Relaxed structures: EuMnSbF

Hydrostatic pressure was applied to EuMnSbF. The atoms and the lattice relaxed at each pressure.

EuMnSbF (Pmmn), spin-polarized, relaxed in PBEsol:
{"group": "Pmmn", "origin": 2, "cell": {"a": 4.114, "b": 4.154, "c": 9.134}, "sites": [["Eu", "2b", 0.25, 0.75, 0.3491], ["F", "2a", 0.25, 0.25, 0.4994], ["Mn", "2a", 0.25, 0.25, 0.9982], ["Sb", "2b", 0.25, 0.75, 0.8202]]}

EuMnSbF (Pmmn), spin-polarized, relaxed in r2SCAN:
{"group": "Pmmn", "origin": 2, "cell": {"a": 4.268, "b": 4.286, "c": 9.345}, "sites": [["Eu", "2b", 0.25, 0.75, 0.8578], ["F", "2a", 0.25, 0.25, 0.9997], ["Mn", "2a", 0.25, 0.25, 0.4992], ["Sb", "2b", 0.25, 0.75, 0.3179]]}

EuMnSbF (Pmmn), at 1.5 GPa, spin-polarized, relaxed in PBEsol:
{"group": "Pmmn", "origin": 2, "cell": {"a": 4.083, "b": 4.13, "c": 9.03}, "sites": [["Eu", "2b", 0.25, 0.75, 0.3478], ["F", "2a", 0.25, 0.25, 0.4993], ["Mn", "2a", 0.25, 0.25, 0.9979], ["Sb", "2b", 0.25, 0.75, 0.8189]]}

EuMnSbF (started in Pmmn), at 1.5 GPa, spin-polarized, relaxed in r2SCAN:
{"group": "Pmm2", "cell": {"a": 4.234, "b": 4.254, "c": 9.228}, "sites": [["Eu", "1b", 0, 0.5, 0.6437], ["Eu", "1c", 0.5, 0, 0.3564], ["F", "1a", 0, 0, 0.5004], ["F", "1d", 0.5, 0.5, 0.4995], ["Mn", "1a", 0, 0, 0.0009], ["Mn", "1d", 0.5, 0.5, 0.9991], ["Sb", "1b", 0, 0.5, 0.1838], ["Sb", "1c", 0.5, 0, 0.8163]]}

EuMnSbF (started in Pmmn), at 3 GPa, spin-polarized, relaxed in PBEsol:
{"group": "Pmm2", "cell": {"a": 4.055, "b": 4.112, "c": 8.927}, "sites": [["Eu", "1b", 0, 0.5, 0.6531], ["Eu", "1c", 0.5, 0, 0.3465], ["F", "1a", 0, 0, 0.5004], ["F", "1d", 0.5, 0.5, 0.4994], ["Mn", "1a", 0, 0, 0.0029], ["Mn", "1d", 0.5, 0.5, 0.9974], ["Sb", "1b", 0, 0.5, 0.1824], ["Sb", "1c", 0.5, 0, 0.8179]]}

EuMnSbF (started in Pmmn), at 3 GPa, spin-polarized, relaxed in r2SCAN:
{"group": "Pmm2", "cell": {"a": 4.204, "b": 4.228, "c": 9.117}, "sites": [["Eu", "1b", 0, 0.5, 0.6447], ["Eu", "1c", 0.5, 0, 0.355], ["F", "1a", 0, 0, 0.5003], ["F", "1d", 0.5, 0.5, 0.4994], ["Mn", "1a", 0, 0, 0.0013], ["Mn", "1d", 0.5, 0.5, 0.9991], ["Sb", "1b", 0, 0.5, 0.1852], ["Sb", "1c", 0.5, 0, 0.815]]}

EuMnSbF (started in Pmmn), at 4.5 GPa, spin-polarized, relaxed in PBEsol:
{"group": "Pmm2", "cell": {"a": 4.033, "b": 4.09, "c": 8.849}, "sites": [["Eu", "1b", 0, 0.5, 0.6544], ["Eu", "1c", 0.5, 0, 0.3458], ["F", "1a", 0, 0, 0.501], ["F", "1d", 0.5, 0.5, 0.4992], ["Mn", "1a", 0, 0, 0.0023], ["Mn", "1d", 0.5, 0.5, 0.9975], ["Sb", "1b", 0, 0.5, 0.1829], ["Sb", "1c", 0.5, 0, 0.8169]]}

EuMnSbF (started in Pmmn), at 4.5 GPa, spin-polarized, relaxed in r2SCAN:
{"group": "Pmm2", "cell": {"a": 4.179, "b": 4.203, "c": 9.022}, "sites": [["Eu", "1b", 0, 0.5, 0.6463], ["Eu", "1c", 0.5, 0, 0.3541], ["F", "1a", 0, 0, 0.5003], ["F", "1d", 0.5, 0.5, 0.4997], ["Mn", "1a", 0, 0, 0.0009], ["Mn", "1d", 0.5, 0.5, 0.9989], ["Sb", "1b", 0, 0.5, 0.1861], ["Sb", "1c", 0.5, 0, 0.8136]]}
